Relaxed structures: HfTiBN

Biaxial strain was applied to HfTiBN in the (0001) plane. Positive strain is tensile. The atoms and the rest of the lattice relaxed, so that the only stress is the imposed one.

HfTiBN (R3m), -1% biaxial strain in the (0001) plane, relaxed in PBE (VASP):
{"group": "R3m", "cell": {"a": 3.159, "c": 16.02}, "sites": [["B", "3a", 0, 0, 0.7455], ["Hf", "3a", 0, 0, 0.5036], ["N", "3a", 0, 0, 0.2531], ["Ti", "3a", 0, 0, 0.9978]]}

HfTiBN (R3m), -0.5% biaxial strain in the (0001) plane, relaxed in PBE (VASP):
{"group": "R3m", "cell": {"a": 3.175, "c": 15.966}, "sites": [["B", "3a", 0, 0, 0.7455], ["Hf", "3a", 0, 0, 0.5036], ["N", "3a", 0, 0, 0.253], ["Ti", "3a", 0, 0, 0.998]]}

HfTiBN (R3m), +0.5% biaxial strain in the (0001) plane, relaxed in PBE (VASP):
{"group": "R3m", "cell": {"a": 3.207, "c": 15.861}, "sites": [["B", "3a", 0, 0, 0.7455], ["Hf", "3a", 0, 0, 0.5036], ["N", "3a", 0, 0, 0.2527], ["Ti", "3a", 0, 0, 0.9982]]}

HfTiBN (R3m), +1% biaxial strain in the (0001) plane, relaxed in PBE (VASP):
{"group": "R3m", "cell": {"a": 3.222, "c": 15.809}, "sites": [["B", "3a", 0, 0, 0.2545], ["Hf", "3a", 0, 0, 0.4964], ["N", "3a", 0, 0, 0.7474], ["Ti", "3a", 0, 0, 0.0017]]}

HfTiBN (R3m), +1% biaxial strain in the (0001) plane, other dimensions held, relaxed in PBE (VASP):
{"group": "R3m", "cell": {"a": 3.222, "c": 15.913}, "sites": [["B", "3a", 0, 0, 0.2545], ["Hf", "3a", 0, 0, 0.4964], ["N", "3a", 0, 0, 0.7475], ["Ti", "3a", 0, 0, 0.0017]]}
